Computed properties of Pd10SeS (P-1)

Pd10SeS was modelled from Pd5Se (C2/m) by replacing 50% of the Se by S in an ordered pattern.

The geometry is from r2SCAN (our DFT code, 500 eV cutoff) under symmetry constraints. Values from the hybrid HSE06 (our DFT code) and PBEsol (our DFT code) follow a separate relaxation.

Computing times, on virtual CPUs of a shared AMD EPYC server
Method | k-points | One run
r2SCAN (our DFT code) | 6×6×5 | 1.9 min on 2 CPUs
PBEsol (our DFT code) | 6×6×5 | 1.9 min on 1 CPU
MS-B86bl (VASP) | 6×6×5 | not given
r2SCAN (our DFT code, second run) | 6×6×5 | 54 s on 2 CPUs
HSE06 (our DFT code) | 6×6×5 | 2.4 min on 8 CPUs
One run is the wall time to compute the 12-atom cell from scratch, at fixed geometry with those k-points, plus any analysis of its bands, orbitals and charges, which differs between methods.

A machine-learned potential finds that this structure, once disturbed, distorts and gains at least 9 meV per atom. The formation energy's elemental references include the S8 molecule. HSE06 tends to make a metal's bands too wide and its moments too large, so a GGA is often nearer to measurement. The density of states is a broadened average over interpolated bands, and can be 20% or more from the value at the Fermi level itself.

The crystal is triclinic (P-1). Its primitive cell in POSCAR format:
Pd10SeS
1.0
-4.551 -2.1549 -0.0098
-1.6612 2.1638 -4.5871
2.9174 -4.3598 -4.5983
S Se Pd
1 1 10
Direct
0.25 0.75 0.75
0.75 0.25 0.25
0.9974 0.0014 0.9949
0.5026 0.4986 0.5051
0.8949 0.5193 0.8188
0.3755 0.0079 0.3115
0.1245 0.4921 0.1885
0.6051 0.9807 0.6812
0.5569 0.721 0.0684
0.0569 0.2065 0.5828
0.4431 0.2935 0.9172
0.9431 0.779 0.4316

Property | r2SCAN | HSE06 | PBEsol
Formation energy (eV/atom) | −0.091 | −0.190 | −0.100
Volume per atom (Å³) | 15.13 | 15.07 | 14.68
Bulk modulus (GPa) | 155 | n/a | 178
Density of states within 0.4 eV of E_F (states/eV per atom) | 0.76 | 0.48 | 0.80
Shear modulus (GPa) | 35 | n/a | 44
Debye temperature from elasticity (K) | 247 | n/a | 273

It has no band gap in r2SCAN, and the states at the Fermi level are mainly Pd d. It has none in HSE06 either.

At 0 K, PBEsol finds it unstable, with imaginary vibration at the zone centre (down to 92i cm⁻¹).